Relaxed structures: AgNi2Al

Hydrostatic pressure was applied to AgNi2Al. The atoms and the lattice relaxed at each pressure.

AgNi2Al (F-43m), unstable to distortion according to a learned potential, relaxed in PBEsol (GPAW):
{"group": "F-43m", "cell": {"a": 5.879}, "sites": [["Ag", "4c", 0.25, 0.25, 0.25], ["Al", "4a", 0, 0, 0], ["Ni", "4b", 0, 0, 0.5], ["Ni", "4d", 0.25, 0.25, 0.75]]}

AgNi2Al (F-43m), unstable to distortion according to a learned potential, relaxed in optB88-vdW (VASP):
{"group": "F-43m", "cell": {"a": 5.95}, "sites": [["Ag", "4c", 0.25, 0.25, 0.25], ["Al", "4a", 0, 0, 0], ["Ni", "4b", 0, 0, 0.5], ["Ni", "4d", 0.25, 0.25, 0.75]]}

AgNi2Al (F-43m), unstable to distortion according to a learned potential, relaxed in LAK (VASP):
{"group": "F-43m", "cell": {"a": 5.999}, "sites": [["Ag", "4c", 0.25, 0.25, 0.25], ["Al", "4a", 0, 0, 0], ["Ni", "4b", 0, 0, 0.5], ["Ni", "4d", 0.25, 0.25, 0.75]]}

AgNi2Al (F-43m), unstable to distortion according to a learned potential, relaxed in PBE (SIESTA):
{"group": "F-43m", "cell": {"a": 5.972}, "sites": [["Ag", "4c", 0.25, 0.25, 0.25], ["Al", "4a", 0, 0, 0], ["Ni", "4b", 0, 0, 0.5], ["Ni", "4d", 0.25, 0.25, 0.75]]}

AgNi2Al (F-43m), at 3 GPa, relaxed in PBEsol (GPAW):
{"group": "F-43m", "cell": {"a": 5.846}, "sites": [["Ag", "4c", 0.25, 0.25, 0.25], ["Al", "4a", 0, 0, 0], ["Ni", "4b", 0, 0, 0.5], ["Ni", "4d", 0.25, 0.25, 0.75]]}

AgNi2Al (F-43m), at 3 GPa, relaxed in optB88-vdW (VASP):
{"group": "F-43m", "cell": {"a": 5.911}, "sites": [["Ag", "4c", 0.25, 0.25, 0.25], ["Al", "4a", 0, 0, 0], ["Ni", "4b", 0, 0, 0.5], ["Ni", "4d", 0.25, 0.25, 0.75]]}

AgNi2Al (F-43m), at 3 GPa, relaxed in LAK (VASP):
{"group": "F-43m", "cell": {"a": 5.96}, "sites": [["Ag", "4c", 0.25, 0.25, 0.25], ["Al", "4a", 0, 0, 0], ["Ni", "4b", 0, 0, 0.5], ["Ni", "4d", 0.25, 0.25, 0.75]]}

AgNi2Al (F-43m), at 3 GPa, relaxed in PBE (SIESTA):
{"group": "F-43m", "cell": {"a": 5.931}, "sites": [["Ag", "4c", 0.25, 0.25, 0.25], ["Al", "4a", 0, 0, 0], ["Ni", "4b", 0, 0, 0.5], ["Ni", "4d", 0.25, 0.25, 0.75]]}

AgNi2Al (F-43m), at 6 GPa, relaxed in PBEsol (GPAW):
{"group": "F-43m", "cell": {"a": 5.815}, "sites": [["Ag", "4c", 0.25, 0.25, 0.25], ["Al", "4a", 0, 0, 0], ["Ni", "4b", 0, 0, 0.5], ["Ni", "4d", 0.25, 0.25, 0.75]]}

AgNi2Al (F-43m), at 6 GPa, relaxed in optB88-vdW (VASP):
{"group": "F-43m", "cell": {"a": 5.876}, "sites": [["Ag", "4c", 0.25, 0.25, 0.25], ["Al", "4a", 0, 0, 0], ["Ni", "4b", 0, 0, 0.5], ["Ni", "4d", 0.25, 0.25, 0.75]]}

AgNi2Al (F-43m), at 6 GPa, relaxed in LAK (VASP):
{"group": "F-43m", "cell": {"a": 5.924}, "sites": [["Ag", "4c", 0.25, 0.25, 0.25], ["Al", "4a", 0, 0, 0], ["Ni", "4b", 0, 0, 0.5], ["Ni", "4d", 0.25, 0.25, 0.75]]}

AgNi2Al (F-43m), at 6 GPa, relaxed in PBE (SIESTA):
{"group": "F-43m", "cell": {"a": 5.896}, "sites": [["Ag", "4c", 0.25, 0.25, 0.25], ["Al", "4a", 0, 0, 0], ["Ni", "4b", 0, 0, 0.5], ["Ni", "4d", 0.25, 0.25, 0.75]]}

AgNi2Al (F-43m), at 12 GPa, relaxed in PBEsol (GPAW):
{"group": "F-43m", "cell": {"a": 5.76}, "sites": [["Ag", "4c", 0.25, 0.25, 0.25], ["Al", "4a", 0, 0, 0], ["Ni", "4b", 0, 0, 0.5], ["Ni", "4d", 0.25, 0.25, 0.75]]}

AgNi2Al (F-43m), at 12 GPa, relaxed in optB88-vdW (VASP):
{"group": "F-43m", "cell": {"a": 5.815}, "sites": [["Ag", "4c", 0.25, 0.25, 0.25], ["Al", "4a", 0, 0, 0], ["Ni", "4b", 0, 0, 0.5], ["Ni", "4d", 0.25, 0.25, 0.75]]}

AgNi2Al (F-43m), at 12 GPa, relaxed in LAK (VASP):
{"group": "F-43m", "cell": {"a": 5.859}, "sites": [["Ag", "4c", 0.25, 0.25, 0.25], ["Al", "4a", 0, 0, 0], ["Ni", "4b", 0, 0, 0.5], ["Ni", "4d", 0.25, 0.25, 0.75]]}

AgNi2Al (F-43m), at 12 GPa, relaxed in PBE (SIESTA):
{"group": "F-43m", "cell": {"a": 5.839}, "sites": [["Ag", "4c", 0.25, 0.25, 0.25], ["Al", "4a", 0, 0, 0], ["Ni", "4b", 0, 0, 0.5], ["Ni", "4d", 0.25, 0.25, 0.75]]}
